Relaxed structures: Y2RhGa3

The outermost plane of Ga on both faces of a (10-10) film of Y2RhGa3 was replaced by Al, In or Pb. The film has 36 atoms in its cell. They relaxed, at the in-plane lattice that an earlier step gave it.

A (10-10) film of Y2RhGa3, about 14 Å thick (on the ordered crystal's own axes), relaxed in PBEsol:
36
Lattice="5.4467 0 0 0 8.5117 0 0 0 25.5784" pbc="T T F"
Ga 2.723 2.128 6.399
Y 0 0.422 6.494
Y 0 3.834 6.494
Ga 1.361 6.384 7.329
Ga 4.085 6.384 7.329
Rh 2.723 4.281 8.157
Rh 2.723 8.486 8.157
Ga 1.371 2.128 8.752
Ga 4.076 2.128 8.752
Y 0 4.685 9.672
Ga 2.723 6.384 9.664
Y 0 8.082 9.672
Y 2.723 0.44 11.194
Ga 0 2.128 11.216
Y 2.723 3.816 11.194
Ga 1.349 6.384 12.027
Ga 4.098 6.384 12.027
Rh 0 0 12.789
Rh 0 4.256 12.789
Ga 1.349 2.128 13.551
Ga 4.098 2.128 13.551
Y 2.723 4.696 14.384
Ga 0 6.384 14.363
Y 2.723 8.072 14.384
Y 0 0.429 15.907
Ga 2.723 2.128 15.914
Y 0 3.826 15.907
Ga 1.371 6.384 16.826
Ga 4.076 6.384 16.826
Rh 2.723 0.026 17.422
Rh 2.723 4.23 17.422
Ga 1.361 2.128 18.249
Ga 4.085 2.128 18.249
Y 0 4.678 19.084
Y 0 8.089 19.084
Ga 2.723 6.384 19.18

A (10-10) film of Y2RhGa3, about 14 Å thick (on the ordered crystal's own axes), relaxed in r2SCAN:
36
Lattice="5.4467 0 0 0 8.5117 0 0 0 25.5784" pbc="T T F"
Ga 2.723 2.128 6.296
Y 0 0.406 6.375
Y 0 3.849 6.375
Ga 1.366 6.384 7.266
Ga 4.081 6.384 7.266
Rh 2.723 4.282 8.105
Rh 2.723 8.485 8.105
Ga 1.374 2.128 8.666
Ga 4.072 2.128 8.666
Y 0 4.68 9.617
Ga 2.723 6.384 9.623
Y 0 8.087 9.617
Y 2.723 0.445 11.181
Ga 0 2.128 11.202
Y 2.723 3.811 11.181
Ga 1.345 6.384 12.015
Ga 4.101 6.384 12.015
Rh 0 0 12.789
Rh 0 4.256 12.789
Ga 1.345 2.128 13.563
Ga 4.101 2.128 13.563
Y 2.723 4.701 14.397
Ga 0 6.384 14.377
Y 2.723 8.067 14.397
Y 0 0.424 15.962
Ga 2.723 2.128 15.955
Y 0 3.831 15.962
Ga 1.374 6.384 16.912
Ga 4.072 6.384 16.912
Rh 2.723 0.026 17.473
Rh 2.723 4.23 17.473
Ga 1.366 2.128 18.313
Ga 4.081 2.128 18.313
Y 0 4.662 19.204
Y 0 8.105 19.204
Ga 2.723 6.384 19.282

A (10-10) film of Y2RhGa3, about 14 Å thick (on the ordered crystal's own axes), with Al for the outermost Ga, relaxed in PBEsol:
36
Lattice="5.4467 0 0 0 8.5117 0 0 0 25.7823" pbc="T T F"
Y 0 0.411 6.591
Al 2.723 2.128 6.556
Y 0 3.845 6.591
Ga 1.367 6.384 7.424
Ga 4.08 6.384 7.424
Rh 2.723 4.273 8.246
Rh 2.723 8.495 8.246
Ga 1.362 2.128 8.868
Ga 4.084 2.128 8.868
Y 0 4.69 9.775
Ga 2.723 6.384 9.763
Y 0 8.078 9.775
Y 2.723 0.44 11.296
Ga 0 2.128 11.317
Y 2.723 3.816 11.296
Ga 1.35 6.384 12.129
Ga 4.097 6.384 12.129
Rh 0 0 12.891
Rh 0 4.256 12.891
Ga 1.35 2.128 13.653
Ga 4.097 2.128 13.653
Y 2.723 4.696 14.486
Ga 0 6.384 14.465
Y 2.723 8.071 14.486
Y 0 0.434 16.007
Ga 2.723 2.128 16.02
Y 0 3.822 16.007
Ga 1.362 6.384 16.915
Ga 4.084 6.384 16.915
Rh 2.723 0.017 17.536
Rh 2.723 4.239 17.536
Ga 1.367 2.128 18.358
Ga 4.08 2.128 18.358
Y 0 4.666 19.192
Al 2.723 6.384 19.226
Y 0 8.101 19.192

A (10-10) film of Y2RhGa3, about 14 Å thick (on the ordered crystal's own axes), with Al for the outermost Ga, relaxed in r2SCAN:
36
Lattice="5.4467 0 0 0 8.5117 0 0 0 25.7823" pbc="T T F"
Y 0 0.396 6.471
Al 2.723 2.128 6.468
Y 0 3.86 6.471
Ga 1.372 6.384 7.361
Ga 4.075 6.384 7.361
Rh 2.723 4.273 8.192
Rh 2.723 8.495 8.192
Ga 1.364 2.128 8.786
Ga 4.083 2.128 8.786
Y 0 4.686 9.72
Ga 2.723 6.384 9.722
Y 0 8.082 9.72
Y 2.723 0.444 11.283
Ga 0 2.128 11.303
Y 2.723 3.811 11.283
Ga 1.346 6.384 12.118
Ga 4.1 6.384 12.118
Rh 0 0 12.891
Rh 0 4.256 12.891
Ga 1.346 2.128 13.665
Ga 4.1 2.128 13.665
Y 2.723 4.7 14.499
Ga 0 6.384 14.48
Y 2.723 8.067 14.499
Y 0 0.43 16.063
Ga 2.723 2.128 16.06
Y 0 3.826 16.063
Ga 1.364 6.384 16.996
Ga 4.083 6.384 16.996
Rh 2.723 0.017 17.59
Rh 2.723 4.239 17.59
Ga 1.372 2.128 18.421
Ga 4.075 2.128 18.421
Y 0 4.652 19.311
Al 2.723 6.384 19.314
Y 0 8.116 19.311

A (10-10) film of Y2RhGa3, about 14 Å thick (on the ordered crystal's own axes), with In for the outermost Ga, relaxed in PBEsol:
36
Lattice="5.4467 0 0 0 8.5117 0 0 0 25.7823" pbc="T T F"
In 2.723 2.128 6.248
Y 0 0.384 6.572
Y 0 3.871 6.572
Ga 1.365 6.384 7.444
Ga 4.082 6.384 7.444
Rh 2.723 4.297 8.272
Rh 2.723 8.471 8.272
Ga 1.377 2.128 8.827
Ga 4.07 2.128 8.827
Y 0 4.679 9.774
Ga 2.723 6.384 9.779
Y 0 8.088 9.774
Y 2.723 0.444 11.297
Ga 0 2.128 11.313
Y 2.723 3.811 11.297
Ga 1.347 6.384 12.132
Ga 4.099 6.384 12.132
Rh 0 0 12.891
Rh 0 4.256 12.891
Ga 1.347 2.128 13.651
Ga 4.099 2.128 13.651
Y 2.723 4.7 14.486
Ga 0 6.384 14.47
Y 2.723 8.067 14.486
Y 0 0.423 16.008
Ga 2.723 2.128 16.003
Y 0 3.832 16.008
Ga 1.377 6.384 16.955
Ga 4.07 6.384 16.955
Rh 2.723 0.041 17.51
Rh 2.723 4.215 17.51
Ga 1.365 2.128 18.338
Ga 4.082 2.128 18.338
Y 0 4.64 19.21
Y 0 8.127 19.21
In 2.723 6.384 19.534

A (10-10) film of Y2RhGa3, about 14 Å thick (on the ordered crystal's own axes), with In for the outermost Ga, relaxed in r2SCAN:
36
Lattice="5.4467 0 0 0 8.5117 0 0 0 25.7823" pbc="T T F"
In 2.723 2.128 6.14
Y 0 0.366 6.45
Y 0 3.89 6.45
Ga 1.37 6.384 7.381
Ga 4.077 6.384 7.381
Rh 2.723 4.296 8.216
Rh 2.723 8.472 8.216
Ga 1.381 2.128 8.742
Ga 4.066 2.128 8.742
Y 0 4.673 9.718
Ga 2.723 6.384 9.737
Y 0 8.094 9.718
Y 2.723 0.45 11.285
Ga 0 2.128 11.301
Y 2.723 3.806 11.285
Ga 1.344 6.384 12.117
Ga 4.103 6.384 12.117
Rh 0 0 12.891
Rh 0 4.256 12.891
Ga 1.344 2.128 13.665
Ga 4.103 2.128 13.665
Y 2.723 4.706 14.498
Ga 0 6.384 14.481
Y 2.723 8.062 14.498
Ga 2.723 2.128 16.045
Y 0 0.417 16.065
Y 0 3.838 16.065
Ga 1.381 6.384 17.04
Ga 4.066 6.384 17.04
Rh 2.723 0.04 17.566
Rh 2.723 4.216 17.566
Ga 1.37 2.128 18.401
Ga 4.077 2.128 18.401
Y 0 4.622 19.332
Y 0 8.146 19.332
In 2.723 6.384 19.643

A (10-10) film of Y2RhGa3, about 14 Å thick (on the ordered crystal's own axes), with Pb for the outermost Ga, relaxed in PBEsol:
36
Lattice="5.4467 0 0 0 8.5117 0 0 0 25.7823" pbc="T T F"
Pb 2.723 2.128 6.113
Y 0 0.363 6.576
Y 0 3.893 6.576
Ga 1.348 6.384 7.459
Ga 4.099 6.384 7.459
Rh 2.723 4.289 8.232
Rh 2.723 8.479 8.232
Ga 1.384 2.128 8.835
Ga 4.063 2.128 8.835
Y 0 4.669 9.776
Ga 2.723 6.384 9.761
Y 0 8.099 9.776
Y 2.723 0.449 11.305
Ga 0 2.128 11.326
Y 2.723 3.807 11.305
Ga 1.349 6.384 12.12
Ga 4.097 6.384 12.12
Rh 0 0 12.891
Rh 0 4.256 12.891
Ga 1.349 2.128 13.663
Ga 4.097 2.128 13.663
Y 2.723 4.705 14.478
Ga 0 6.384 14.456
Y 2.723 8.063 14.478
Y 0 0.413 16.006
Ga 2.723 2.128 16.021
Y 0 3.843 16.006
Ga 1.384 6.384 16.947
Ga 4.063 6.384 16.947
Rh 2.723 0.033 17.55
Rh 2.723 4.223 17.55
Ga 1.348 2.128 18.323
Ga 4.099 2.128 18.323
Y 0 4.619 19.206
Y 0 8.149 19.206
Pb 2.723 6.384 19.669

A (10-10) film of Y2RhGa3, about 14 Å thick (on the ordered crystal's own axes), with Pb for the outermost Ga, relaxed in r2SCAN:
36
Lattice="5.4467 0 0 0 8.5117 0 0 0 25.7823" pbc="T T F"
Pb 2.723 2.128 6.007
Y 0 0.346 6.468
Y 0 3.91 6.468
Ga 1.348 6.384 7.402
Ga 4.098 6.384 7.402
Rh 2.723 4.287 8.17
Rh 2.723 8.481 8.17
Ga 1.386 2.128 8.762
Ga 4.061 2.128 8.762
Y 0 4.662 9.72
Ga 2.723 6.384 9.717
Y 0 8.106 9.72
Y 2.723 0.451 11.29
Ga 0 2.128 11.312
Y 2.723 3.805 11.29
Ga 1.347 6.384 12.107
Ga 4.099 6.384 12.107
Rh 0 0 12.891
Rh 0 4.256 12.891
Ga 1.347 2.128 13.675
Ga 4.099 2.128 13.675
Y 2.723 4.706 14.492
Ga 0 6.384 14.47
Y 2.723 8.061 14.492
Y 0 0.406 16.062
Ga 2.723 2.128 16.066
Y 0 3.85 16.062
Ga 1.386 6.384 17.02
Ga 4.061 6.384 17.02
Rh 2.723 0.031 17.612
Rh 2.723 4.225 17.612
Ga 1.348 2.128 18.381
Ga 4.098 2.128 18.381
Y 0 4.601 19.314
Y 0 8.166 19.314
Pb 2.723 6.384 19.775
